Relaxed structures: Hf4SnGeSi2O16

One point defect at a time was put into Hf4SnGeSi2O16: O vacancy (site 1 of 4); O vacancy (site 3 of 4); Sn-on-Hf antisite (site 3 of 3). The perfect cell has 24 atoms. Its lattice was held, and the atoms relaxed.

A neutral O vacancy (site 1 of 4) in Hf4SnGeSi2O16 (P-4m2), 24-atom cell, relaxed in PBE (VASP):
23
Lattice="0 0 -6.2996 0 6.7063 0 6.7063 0 0" pbc="T T T"
Hf 0 0.007 -6.116
O 2.103 0.024 -5.921
O 4.603 0.024 -5.921
O 2.146 3.353 -5.271
O 4.56 3.353 -5.271
Ge 3.353 0.113 -4.672
Hf 0 3.355 -4.737
O 0 1.216 -4.183
O 0 5.497 -4.19
Hf 3.353 3.435 -3.467
O 3.353 5.515 -3.486
O 3.353 1.315 -3.36
Si 0 6.705 -3.054
O 1.328 3.365 -2.997
O 5.378 3.365 -2.997
O 1.24 6.699 -1.956
O 5.466 6.699 -1.956
Sn 0 3.37 -1.59
Hf 3.353 6.59 -1.522
O 3.353 4.505 -1.211
O 0 2.036 -0.186
Si 3.353 3.134 -0.19
O 0 4.687 -0.175

A neutral O vacancy (site 3 of 4) in Hf4SnGeSi2O16 (P-4m2), 24-atom cell, relaxed in PBE (VASP):
23
Lattice="0 0 -6.2996 0 6.7063 0 6.7063 0 0" pbc="T T T"
Hf 0.32 0 -5.996
O 2.283 0 -5.982
O 2.075 3.353 -5.276
O 4.528 3.353 -5.245
Ge 3.827 0 -4.863
Hf 6.679 3.353 -4.686
O 0.041 1.212 -4.149
O 0.041 5.495 -4.149
O 3.282 1.253 -3.565
O 3.282 5.453 -3.565
Hf 3.317 3.353 -3.313
Si 6.623 0 -3.017
O 5.366 3.353 -2.961
O 1.283 3.353 -2.93
O 5.333 0 -2.008
O 1.122 0 -1.899
Hf 3.245 0 -1.812
Sn 6.659 3.353 -1.521
O 3.342 2.108 -1.18
O 3.342 4.598 -1.18
O 6.631 1.994 -0.13
Si 3.314 3.353 -0.088
O 6.631 4.713 -0.13

A neutral Sn-on-Hf antisite (site 3 of 3) in Hf4SnGeSi2O16 (P-4m2), 24-atom cell, relaxed in PBE (VASP):
{"group": "P-4m2", "cell": {"a": 6.706, "c": 6.3}, "sites": [["Ge", "1d", 0, 0, 0.5], ["Hf", "1c", 0.5, 0.5, 0.5], ["Hf", "2g", 0, 0.5, 0.2728], ["O", "4j", 0, 0.1898, 0.3086], ["O", "4j", 0, 0.3197, 0.9414], ["O", "4k", 0.1818, 0.5, 0.5841], ["O", "4k", 0.3036, 0.5, 0.2231], ["Si", "2g", 0, 0.5, 0.7606], ["Sn", "1a", 0, 0, 0], ["Sn", "1b", 0.5, 0.5, 0]]}
